Relaxed structures: AuAg2Sn

In AuAg2Sn, every Ag atom was replaced by Pd or In. Each began in the structure of AuAg2Sn, and the atoms and the lattice relaxed within its symmetry.

AuAg2Sn (P-6m2), relaxed in r2SCAN (our DFT code):
{"group": "P-6m2", "cell": {"a": 3.094, "c": 9.407}, "sites": [["Ag", "2i", "2/3", "1/3", 0.2618], ["Au", "1b", 0, 0, 0.5], ["Sn", "1a", 0, 0, 0]]}

AuAg2Sn (P-6m2), relaxed in PBEsol (our DFT code):
{"group": "P-6m2", "cell": {"a": 3.052, "c": 9.306}, "sites": [["Ag", "2i", "2/3", "1/3", 0.2605], ["Au", "1b", 0, 0, 0.5], ["Sn", "1a", 0, 0, 0]]}

AuAg2Sn (P-6m2), relaxed in vdW-DF-cx (VASP):
{"group": "P-6m2", "cell": {"a": 3.057, "c": 9.35}, "sites": [["Ag", "2i", "2/3", "1/3", 0.2607], ["Au", "1b", 0, 0, 0.5], ["Sn", "1a", 0, 0, 0]]}

AuAg2Sn (P-6m2), relaxed in PBE (CP2K):
{"group": "P-6m2", "cell": {"a": 3.127, "c": 9.536}, "sites": [["Ag", "2i", "2/3", "1/3", 0.2635], ["Au", "1b", 0, 0, 0.5], ["Sn", "1a", 0, 0, 0]]}

AuPd2Sn (P-6m2), relaxed in PBEsol (our DFT code) (doubtful: it relaxed to a cell whose proportions differ from the given one's by over 8%):
{"group": "P-6m2", "cell": {"a": 3.108, "c": 8.269}, "sites": [["Au", "1b", 0, 0, 0.5], ["Pd", "2i", "2/3", "1/3", 0.2412], ["Sn", "1a", 0, 0, 0]]}

AuPd2Sn (P-6m2), relaxed in vdW-DF-cx (VASP) (doubtful: it relaxed to a cell whose proportions differ from the given one's by over 8%):
{"group": "P-6m2", "cell": {"a": 3.11, "c": 8.313}, "sites": [["Au", "1b", 0, 0, 0.5], ["Pd", "2i", "2/3", "1/3", 0.2416], ["Sn", "1a", 0, 0, 0]]}

AuPd2Sn (P-6m2), relaxed in PBE (CP2K):
{"group": "P-6m2", "cell": {"a": 3.224, "c": 8.302}, "sites": [["Au", "1b", 0, 0, 0.5], ["Pd", "2i", "2/3", "1/3", 0.2432], ["Sn", "1a", 0, 0, 0]]}

AuIn2Sn (P-6m2), unstable to distortion according to a learned potential, relaxed in PBEsol (our DFT code):
{"group": "P-6m2", "cell": {"a": 3.48, "c": 9.046}, "sites": [["Au", "1b", 0, 0, 0.5], ["In", "2i", "2/3", "1/3", 0.2809], ["Sn", "1a", 0, 0, 0]]}

AuIn2Sn (P-6m2), unstable to distortion according to a learned potential, relaxed in vdW-DF-cx (VASP):
{"group": "P-6m2", "cell": {"a": 3.485, "c": 9.098}, "sites": [["Au", "1b", 0, 0, 0.5], ["In", "2i", "2/3", "1/3", 0.2805], ["Sn", "1a", 0, 0, 0]]}

AuIn2Sn (P-6m2), unstable to distortion according to a learned potential, relaxed in PBE (CP2K):
{"group": "P-6m2", "cell": {"a": 3.608, "c": 9.118}, "sites": [["Au", "1b", 0, 0, 0.5], ["In", "2i", "2/3", "1/3", 0.2829], ["Sn", "1a", 0, 0, 0]]}

AuIn2Sn (P-6m2), held on the lattice of AuAg2Sn, relaxed in r2SCAN (our DFT code):
{"group": "P-6m2", "cell": {"a": 3.094, "c": 9.408}, "sites": [["Au", "1b", 0, 0, 0.5], ["In", "2i", "2/3", "1/3", 0.2701], ["Sn", "1a", 0, 0, 0]]}

AuIn2Sn (P-6m2), held on the lattice of AuAg2Sn, relaxed in PBEsol (our DFT code):
{"group": "P-6m2", "cell": {"a": 3.052, "c": 9.306}, "sites": [["Au", "1b", 0, 0, 0.5], ["In", "2i", "2/3", "1/3", 0.2688], ["Sn", "1a", 0, 0, 0]]}

AuIn2Sn (P-6m2), held on the lattice of AuAg2Sn, relaxed in vdW-DF-cx (VASP):
{"group": "P-6m2", "cell": {"a": 3.057, "c": 9.349}, "sites": [["Au", "1b", 0, 0, 0.5], ["In", "2i", "2/3", "1/3", 0.2685], ["Sn", "1a", 0, 0, 0]]}

AuIn2Sn (P-6m2), held on the lattice of AuAg2Sn, relaxed in PBE (CP2K):
{"group": "P-6m2", "cell": {"a": 3.127, "c": 9.537}, "sites": [["Au", "1b", 0, 0, 0.5], ["In", "2i", "2/3", "1/3", 0.27], ["Sn", "1a", 0, 0, 0]]}
